Relaxed structures: V3WRu2

In V3WRu2, every W atom was replaced by Nb, Mo or Ta. Each began in the structure of V3WRu2, and the atoms and the lattice relaxed within its symmetry.

V3WRu2 (P4/mmm), relaxed in PBEsol (our DFT code):
{"group": "P4/mmm", "cell": {"a": 2.997, "c": 9.01}, "sites": [["Ru", "2h", 0.5, 0.5, 0.1634], ["V", "1a", 0, 0, 0], ["V", "2g", 0, 0, 0.334], ["W", "1d", 0.5, 0.5, 0.5]]}

V3WRu2 (P4/mmm), relaxed in SG4 (VASP):
{"group": "P4/mmm", "cell": {"a": 3.0, "c": 9.023}, "sites": [["Ru", "2h", 0.5, 0.5, 0.1633], ["V", "1a", 0, 0, 0], ["V", "2g", 0, 0, 0.3335], ["W", "1d", 0.5, 0.5, 0.5]]}

V3WRu2 (P4/mmm), relaxed in LDA (VASP):
{"group": "P4/mmm", "cell": {"a": 2.979, "c": 8.949}, "sites": [["Ru", "2h", 0.5, 0.5, 0.1635], ["V", "1a", 0, 0, 0], ["V", "2g", 0, 0, 0.3339], ["W", "1d", 0.5, 0.5, 0.5]]}

V3WRu2 (P4/mmm), relaxed in r2SCAN+SOC (our DFT code):
{"group": "P4/mmm", "cell": {"a": 3.011, "c": 9.069}, "sites": [["Ru", "2h", 0.5, 0.5, 0.163], ["V", "1a", 0, 0, 0], ["V", "2g", 0, 0, 0.3338], ["W", "1d", 0.5, 0.5, 0.5]]}

V3NbRu2 (P4/mmm), relaxed in SG4 (VASP):
{"group": "P4/mmm", "cell": {"a": 3.009, "c": 9.163}, "sites": [["Nb", "1d", 0.5, 0.5, 0.5], ["Ru", "2h", 0.5, 0.5, 0.1622], ["V", "1a", 0, 0, 0], ["V", "2g", 0, 0, 0.3273]]}

V3NbRu2 (P4/mmm), relaxed in r2SCAN+SOC (our DFT code):
{"group": "P4/mmm", "cell": {"a": 3.026, "c": 9.219}, "sites": [["Nb", "1d", 0.5, 0.5, 0.5], ["Ru", "2h", 0.5, 0.5, 0.1615], ["V", "1a", 0, 0, 0], ["V", "2g", 0, 0, 0.3267]]}

V3MoRu2 (P4/mmm), relaxed in PBEsol (our DFT code):
{"group": "P4/mmm", "cell": {"a": 2.991, "c": 8.993}, "sites": [["Mo", "1d", 0.5, 0.5, 0.5], ["Ru", "2h", 0.5, 0.5, 0.1639], ["V", "1a", 0, 0, 0], ["V", "2g", 0, 0, 0.336]]}

V3MoRu2 (P4/mmm), relaxed in SG4 (VASP):
{"group": "P4/mmm", "cell": {"a": 2.994, "c": 9.004}, "sites": [["Mo", "1d", 0.5, 0.5, 0.5], ["Ru", "2h", 0.5, 0.5, 0.164], ["V", "1a", 0, 0, 0], ["V", "2g", 0, 0, 0.3357]]}

V3MoRu2 (P4/mmm), relaxed in r2SCAN+SOC (our DFT code):
{"group": "P4/mmm", "cell": {"a": 3.009, "c": 9.049}, "sites": [["Mo", "1d", 0.5, 0.5, 0.5], ["Ru", "2h", 0.5, 0.5, 0.1635], ["V", "1a", 0, 0, 0], ["V", "2g", 0, 0, 0.3357]]}

V3MoRu2 (P4/mmm), relaxed in LDA (SIESTA):
{"group": "P4/mmm", "cell": {"a": 2.977, "c": 8.946}, "sites": [["Mo", "1d", 0.5, 0.5, 0.5], ["Ru", "2h", 0.5, 0.5, 0.164], ["V", "1a", 0, 0, 0], ["V", "2g", 0, 0, 0.336]]}

V3TaRu2 (P4/mmm), relaxed in PBEsol (our DFT code):
{"group": "P4/mmm", "cell": {"a": 3.006, "c": 9.178}, "sites": [["Ru", "2h", 0.5, 0.5, 0.1621], ["Ta", "1d", 0.5, 0.5, 0.5], ["V", "1a", 0, 0, 0], ["V", "2g", 0, 0, 0.3257]]}

V3TaRu2 (P4/mmm), relaxed in SG4 (VASP):
{"group": "P4/mmm", "cell": {"a": 3.009, "c": 9.194}, "sites": [["Ru", "2h", 0.5, 0.5, 0.1619], ["Ta", "1d", 0.5, 0.5, 0.5], ["V", "1a", 0, 0, 0], ["V", "2g", 0, 0, 0.3251]]}

V3TaRu2 (P4/mmm), relaxed in LDA (VASP):
{"group": "P4/mmm", "cell": {"a": 2.987, "c": 9.107}, "sites": [["Ru", "2h", 0.5, 0.5, 0.1624], ["Ta", "1d", 0.5, 0.5, 0.5], ["V", "1a", 0, 0, 0], ["V", "2g", 0, 0, 0.3261]]}

V3TaRu2 (P4/mmm), relaxed in r2SCAN+SOC (our DFT code):
{"group": "P4/mmm", "cell": {"a": 3.022, "c": 9.241}, "sites": [["Ru", "2h", 0.5, 0.5, 0.1614], ["Ta", "1d", 0.5, 0.5, 0.5], ["V", "1a", 0, 0, 0], ["V", "2g", 0, 0, 0.3251]]}
